Relaxed structures: LiBaP

In LiBaP, one Ba atom in 8 was replaced by Sc, Sr or La. All runs used one cell of 24 atoms, in which the atoms and the lattice relaxed.

LiBaP (P-6m2), relaxed in r2SCAN+rVV10:
{"group": "P-6m2", "cell": {"a": 4.398, "c": 4.495}, "sites": [["Ba", "1f", "2/3", "1/3", 0.5], ["Li", "1a", 0, 0, 0], ["P", "1c", "1/3", "2/3", 0]]}

LiBaP (P-6m2), relaxed in HISS:
{"group": "P-6m2", "cell": {"a": 4.399, "c": 4.487}, "sites": [["Ba", "1f", "2/3", "1/3", 0.5], ["Li", "1a", 0, 0, 0], ["P", "1c", "1/3", "2/3", 0]]}

Sc substituting for Ba in LiBaP (P-6m2), 1 in 8, spin-polarized, relaxed in r2SCAN:
{"group": "P-6m2", "cell": {"a": 8.72, "c": 8.829}, "sites": [["Ba", "1b", 0, 0, 0.5], ["Ba", "3j", 0.0068, 0.5034, 0], ["Ba", "3k", 0.005, 0.5025, 0.5], ["Li", "2i", "2/3", "1/3", 0.2382], ["Li", "6n", 0.1636, 0.3271, 0.236], ["P", "2h", "1/3", "2/3", 0.2567], ["P", "6n", 0.322, 0.161, 0.237], ["Sc", "1a", 0, 0, 0]]}

Sc substituting for Ba in LiBaP (P-6m2), 1 in 8, spin-polarized, relaxed in PBEsol:
{"group": "P-6m2", "cell": {"a": 8.607, "c": 8.664}, "sites": [["Ba", "1b", 0, 0, 0.5], ["Ba", "3j", 0.0074, 0.5037, 0], ["Ba", "3k", 0.003, 0.5015, 0.5], ["Li", "2i", "2/3", "1/3", 0.2366], ["Li", "6n", 0.1642, 0.3284, 0.2386], ["P", "2h", "1/3", "2/3", 0.2577], ["P", "6n", 0.3191, 0.1595, 0.233], ["Sc", "1a", 0, 0, 0]]}

Sc substituting for Ba in LiBaP (P-6m2), 1 in 8, spin-polarized, relaxed in r2SCAN+rVV10:
{"group": "P-6m2", "cell": {"a": 8.682, "c": 8.785}, "sites": [["Ba", "1b", 0, 0, 0.5], ["Ba", "3j", 0.0069, 0.5035, 0], ["Ba", "3k", 0.0042, 0.5021, 0.5], ["Li", "2i", "2/3", "1/3", 0.2379], ["Li", "6n", 0.1638, 0.3276, 0.2361], ["P", "2h", "1/3", "2/3", 0.2568], ["P", "6n", 0.3217, 0.1608, 0.2366], ["Sc", "1a", 0, 0, 0]]}

Sc substituting for Ba in LiBaP (P-6m2), 1 in 8, spin-polarized, relaxed in HISS:
{"group": "P-6m2", "cell": {"a": 8.683, "c": 8.767}, "sites": [["Ba", "1b", 0, 0, 0.5], ["Ba", "3j", 0.0068, 0.5034, 0], ["Ba", "3k", 0.0054, 0.5027, 0.5], ["Li", "2i", "2/3", "1/3", 0.2379], ["Li", "6n", 0.164, 0.328, 0.2363], ["P", "2h", "1/3", "2/3", 0.2563], ["P", "6n", 0.3206, 0.1603, 0.2357], ["Sc", "1a", 0, 0, 0]]}

Sr substituting for Ba in LiBaP (P-6m2), 1 in 8, relaxed in r2SCAN:
{"group": "P-6m2", "cell": {"a": 8.801, "c": 8.973}, "sites": [["Ba", "1b", 0, 0, 0.5], ["Ba", "3j", 0.0014, 0.5007, 0], ["Ba", "3k", 0.0009, 0.5004, 0.5], ["Li", "2i", "2/3", "1/3", 0.2468], ["Li", "6n", 0.1657, 0.3314, 0.2475], ["P", "2h", "1/3", "2/3", 0.2519], ["P", "6n", 0.3305, 0.1652, 0.2463], ["Sr", "1a", 0, 0, 0]]}

Sr substituting for Ba in LiBaP (P-6m2), 1 in 8, relaxed in PBEsol:
{"group": "P-6m2", "cell": {"a": 8.698, "c": 8.82}, "sites": [["Ba", "1b", 0, 0, 0.5], ["Ba", "3j", 0.0014, 0.5007, 0], ["Ba", "3k", 0.0006, 0.5003, 0.5], ["Li", "2i", "2/3", "1/3", 0.2468], ["Li", "6n", 0.1658, 0.3317, 0.2476], ["P", "2h", "1/3", "2/3", 0.252], ["P", "6n", 0.3307, 0.1653, 0.2466], ["Sr", "1a", 0, 0, 0]]}

Sr substituting for Ba in LiBaP (P-6m2), 1 in 8, relaxed in r2SCAN+rVV10:
{"group": "P-6m2", "cell": {"a": 8.765, "c": 8.929}, "sites": [["Ba", "1b", 0, 0, 0.5], ["Ba", "3j", 0.0015, 0.5007, 0], ["Ba", "3k", 0.0007, 0.5003, 0.5], ["Li", "2i", "2/3", "1/3", 0.2467], ["Li", "6n", 0.1658, 0.3315, 0.2475], ["P", "2h", "1/3", "2/3", 0.252], ["P", "6n", 0.3305, 0.1652, 0.2464], ["Sr", "1a", 0, 0, 0]]}

Sr substituting for Ba in LiBaP (P-6m2), 1 in 8, relaxed in HISS:
{"group": "P-6m2", "cell": {"a": 8.769, "c": 8.914}, "sites": [["Ba", "1b", 0, 0, 0.5], ["Ba", "3j", 0.0012, 0.5006, 0], ["Ba", "3k", 0.001, 0.5005, 0.5], ["Li", "2i", "2/3", "1/3", 0.247], ["Li", "6n", 0.1657, 0.3314, 0.2475], ["P", "2h", "1/3", "2/3", 0.2517], ["P", "6n", 0.3306, 0.1653, 0.2466], ["Sr", "1a", 0, 0, 0]]}

La substituting for Ba in LiBaP (P-6m2), 1 in 8, spin-polarized, relaxed in r2SCAN:
{"group": "P-6m2", "cell": {"a": 8.768, "c": 8.939}, "sites": [["Ba", "1b", 0, 0, 0.5], ["Ba", "3j", 0.0062, 0.5031, 0], ["Ba", "3k", 0.0018, 0.5009, 0.5], ["La", "1a", 0, 0, 0], ["Li", "2i", "2/3", "1/3", 0.2413], ["Li", "6n", 0.1664, 0.3328, 0.2455], ["P", "2h", "1/3", "2/3", 0.257], ["P", "6n", 0.3242, 0.1621, 0.24]]}

La substituting for Ba in LiBaP (P-6m2), 1 in 8, spin-polarized, relaxed in PBEsol:
{"group": "P-6m2", "cell": {"a": 8.658, "c": 8.779}, "sites": [["Ba", "1b", 0, 0, 0.5], ["Ba", "3j", 0.007, 0.5035, 0], ["Ba", "3k", 0.0001, 0.5, 0.5], ["La", "1a", 0, 0, 0], ["Li", "2i", "2/3", "1/3", 0.2394], ["Li", "6n", 0.1665, 0.333, 0.2478], ["P", "2h", "1/3", "2/3", 0.2579], ["P", "6n", 0.3236, 0.1618, 0.238]]}

La substituting for Ba in LiBaP (P-6m2), 1 in 8, spin-polarized, relaxed in r2SCAN+rVV10:
{"group": "P-6m2", "cell": {"a": 8.731, "c": 8.894}, "sites": [["Ba", "1b", 0, 0, 0.5], ["Ba", "3j", 0.0064, 0.5032, 0], ["Ba", "3k", 0.001, 0.5005, 0.5], ["La", "1a", 0, 0, 0], ["Li", "2i", "2/3", "1/3", 0.2408], ["Li", "6n", 0.1665, 0.333, 0.2462], ["P", "2h", "1/3", "2/3", 0.2571], ["P", "6n", 0.3241, 0.1621, 0.2399]]}
